Relaxed structures: Ga2Te5

In Ga2Te5, a fraction x of the Ga atoms was replaced by Al. Every composition used one cell of 7 atoms with 2 of these sites, and the atoms and the lattice relaxed.

Ga2Te5 (I4/m), relaxed in LDA (GPAW):
{"group": "I4/m", "cell": {"a": 7.756, "c": 6.727}, "sites": [["Ga", "4d", 0, 0.5, 0.25], ["Te", "2a", 0, 0, 0], ["Te", "8h", 0.1695, 0.6975, 0.5]]}

Ga2Te5 (I4/m), relaxed in r2SCAN+D3(BJ) (GPAW):
{"group": "I4/m", "cell": {"a": 7.972, "c": 6.848}, "sites": [["Ga", "4d", 0, 0.5, 0.25], ["Te", "2a", 0, 0, 0], ["Te", "8h", 0.1697, 0.6861, 0.5]]}

Ga2Te5 (I4/m), relaxed in PBEsol+D3(BJ) (SIESTA):
{"group": "I4/m", "cell": {"a": 7.658, "c": 6.678}, "sites": [["Ga", "4d", 0, 0.5, 0.25], ["Te", "2a", 0, 0, 0], ["Te", "8h", 0.1669, 0.7116, 0.5]]}

AlGaTe5 (I-4), relaxed in HSE06 (VASP):
{"group": "I-4", "cell": {"a": 8.126, "c": 6.907}, "sites": [["Al", "2c", 0, 0.5, 0.25], ["Ga", "2d", 0, 0.5, 0.75], ["Te", "2a", 0, 0, 0], ["Te", "8g", 0.1734, 0.6753, 0.4997]]}

AlGaTe5 (I-4), relaxed in PBEsol (VASP):
{"group": "I-4", "cell": {"a": 7.887, "c": 6.825}, "sites": [["Al", "2c", 0, 0.5, 0.25], ["Ga", "2d", 0, 0.5, 0.75], ["Te", "2a", 0, 0, 0], ["Te", "8g", 0.1704, 0.6931, 0.5004]]}

AlGaTe5 (I-4), relaxed in LDA (GPAW):
{"group": "I-4", "cell": {"a": 7.773, "c": 6.747}, "sites": [["Al", "2c", 0, 0.5, 0.25], ["Ga", "2d", 0, 0.5, 0.75], ["Te", "2a", 0, 0, 0], ["Te", "8g", 0.1697, 0.6961, 0.5006]]}

AlGaTe5 (I-4), relaxed in r2SCAN+D3(BJ) (GPAW):
{"group": "I-4", "cell": {"a": 7.995, "c": 6.858}, "sites": [["Al", "2c", 0, 0.5, 0.25], ["Ga", "2d", 0, 0.5, 0.75], ["Te", "2a", 0, 0, 0], ["Te", "8g", 0.1699, 0.6847, 0.5003]]}

AlGaTe5 (I-4), relaxed in PBEsol+D3(BJ) (SIESTA):
{"group": "I-4", "cell": {"a": 7.67, "c": 6.692}, "sites": [["Al", "2c", 0, 0.5, 0.25], ["Ga", "2d", 0, 0.5, 0.75], ["Te", "2a", 0, 0, 0], ["Te", "8g", 0.1666, 0.7096, 0.4994]]}

Al2Te5 (I4/m), relaxed in HSE06 (VASP):
{"group": "I4/m", "cell": {"a": 8.145, "c": 6.895}, "sites": [["Al", "4d", 0, 0.5, 0.25], ["Te", "2a", 0, 0, 0], ["Te", "8h", 0.1735, 0.6742, 0.5]]}

Al2Te5 (I4/m), relaxed in PBEsol (VASP):
{"group": "I4/m", "cell": {"a": 7.904, "c": 6.835}, "sites": [["Al", "4d", 0, 0.5, 0.25], ["Te", "2a", 0, 0, 0], ["Te", "8h", 0.1705, 0.692, 0.5]]}

Al2Te5 (I4/m), relaxed in LDA (GPAW):
{"group": "I4/m", "cell": {"a": 7.79, "c": 6.765}, "sites": [["Al", "4d", 0, 0.5, 0.25], ["Te", "2a", 0, 0, 0], ["Te", "8h", 0.1698, 0.6949, 0.5]]}

Al2Te5 (I4/m), relaxed in r2SCAN+D3(BJ) (GPAW):
{"group": "I4/m", "cell": {"a": 8.019, "c": 6.864}, "sites": [["Al", "4d", 0, 0.5, 0.25], ["Te", "2a", 0, 0, 0], ["Te", "8h", 0.1701, 0.6833, 0.5]]}

Al2Te5 (I4/m), relaxed in PBEsol+D3(BJ) (SIESTA):
{"group": "I4/m", "cell": {"a": 7.686, "c": 6.711}, "sites": [["Al", "4d", 0, 0.5, 0.25], ["Te", "2a", 0, 0, 0], ["Te", "8h", 0.1665, 0.7073, 0.5]]}
